Relaxed structures: Y2Ge2O7

A uniaxial stress strained Y2Ge2O7 along [111]. Positive strain is tensile. The atoms and the rest of the lattice relaxed, so that the only stress is the imposed one.

Y2Ge2O7 (Fd-3m), relaxed in r2SCAN (VASP):
{"group": "Fd-3m", "origin": 2, "cell": {"a": 9.925}, "sites": [["Ge", "16d", 0, 0, 0.5], ["O", "8a", 0.125, 0.125, 0.125], ["O", "48f", 0.0766, 0.375, 0.875], ["Y", "16c", 0, 0, 0]]}

Y2Ge2O7 (Fd-3m), -1.2% uniaxial strain along [111], relaxed in r2SCAN (VASP):
{"group": "R-3m", "cell": {"a": 7.041, "c": 16.985}, "sites": [["Ge", "3b", 0, 0, 0.5], ["Ge", "9e", 0, 0.5, 0], ["O", "6c", 0, 0, 0.1259], ["O", "18h", 0.0645, 0.5322, 0.3588], ["O", "18h", 0.0648, 0.5324, 0.109], ["Y", "3a", 0, 0, 0], ["Y", "9d", 0, 0.5, 0.5]]}

Y2Ge2O7 (Fd-3m), -1.2% uniaxial strain along [111], relaxed in PBE (VASP):
{"group": "R-3m", "cell": {"a": 7.107, "c": 17.145}, "sites": [["Ge", "3b", 0, 0, 0.5], ["Ge", "9e", 0, 0.5, 0], ["O", "6c", 0, 0, 0.1259], ["O", "18h", 0.0625, 0.5313, 0.3593], ["O", "18h", 0.0629, 0.5315, 0.1095], ["Y", "3a", 0, 0, 0], ["Y", "9d", 0, 0.5, 0.5]]}

Y2Ge2O7 (Fd-3m), +1.2% uniaxial strain along [111], relaxed in r2SCAN (VASP):
{"group": "R-3m", "cell": {"a": 6.996, "c": 17.398}, "sites": [["Ge", "3b", 0, 0, 0.5], ["Ge", "9e", 0, 0.5, 0], ["O", "6c", 0, 0, 0.1241], ["O", "18h", 0.0642, 0.5321, 0.1088], ["O", "18h", 0.0647, 0.5323, 0.3588], ["Y", "3a", 0, 0, 0], ["Y", "9d", 0, 0.5, 0.5]]}

Y2Ge2O7 (Fd-3m), +1.2% uniaxial strain along [111], relaxed in PBE (VASP):
{"group": "R-3m", "cell": {"a": 7.062, "c": 17.561}, "sites": [["Ge", "3a", 0, 0, 0], ["Ge", "9d", 0, 0.5, 0.5], ["O", "6c", 0, 0, 0.3759], ["O", "18h", 0.0622, 0.5311, 0.6093], ["O", "18h", 0.0627, 0.5314, 0.8592], ["Y", "3b", 0, 0, 0.5], ["Y", "9e", 0, 0.5, 0]]}

Y2Ge2O7 (Fd-3m), +2.4% uniaxial strain along [111], relaxed in r2SCAN (VASP):
{"group": "R-3m", "cell": {"a": 6.975, "c": 17.604}, "sites": [["Ge", "3b", 0, 0, 0.5], ["Ge", "9e", 0, 0.5, 0], ["O", "6c", 0, 0, 0.1233], ["O", "18h", 0.0637, 0.5319, 0.1087], ["O", "18h", 0.0648, 0.5324, 0.3586], ["Y", "3a", 0, 0, 0], ["Y", "9d", 0, 0.5, 0.5]]}

Y2Ge2O7 (Fd-3m), +2.4% uniaxial strain along [111], relaxed in PBE (VASP):
{"group": "R-3m", "cell": {"a": 7.041, "c": 17.77}, "sites": [["Ge", "3b", 0, 0, 0.5], ["Ge", "9e", 0, 0.5, 0], ["O", "6c", 0, 0, 0.1233], ["O", "18h", 0.0617, 0.5308, 0.1092], ["O", "18h", 0.0628, 0.5314, 0.359], ["Y", "3a", 0, 0, 0], ["Y", "9d", 0, 0.5, 0.5]]}

Y2Ge2O7 (Fd-3m), +2.4% uniaxial strain along [111], other dimensions held, relaxed in r2SCAN (VASP):
{"group": "R-3m", "cell": {"a": 7.019, "c": 17.604}, "sites": [["Ge", "3b", 0, 0, 0.5], ["Ge", "9e", 0, 0.5, 0], ["O", "6c", 0, 0, 0.1236], ["O", "18h", 0.0639, 0.532, 0.1087], ["O", "18h", 0.0649, 0.5324, 0.3585], ["Y", "3a", 0, 0, 0], ["Y", "9d", 0, 0.5, 0.5]]}

Y2Ge2O7 (Fd-3m), +2.4% uniaxial strain along [111], other dimensions held, relaxed in PBE (VASP):
{"group": "R-3m", "cell": {"a": 7.084, "c": 17.77}, "sites": [["Ge", "3b", 0, 0, 0.5], ["Ge", "9e", 0, 0.5, 0], ["O", "6c", 0, 0, 0.1237], ["O", "18h", 0.0618, 0.5309, 0.1093], ["O", "18h", 0.0628, 0.5314, 0.359], ["Y", "3a", 0, 0, 0], ["Y", "9d", 0, 0.5, 0.5]]}
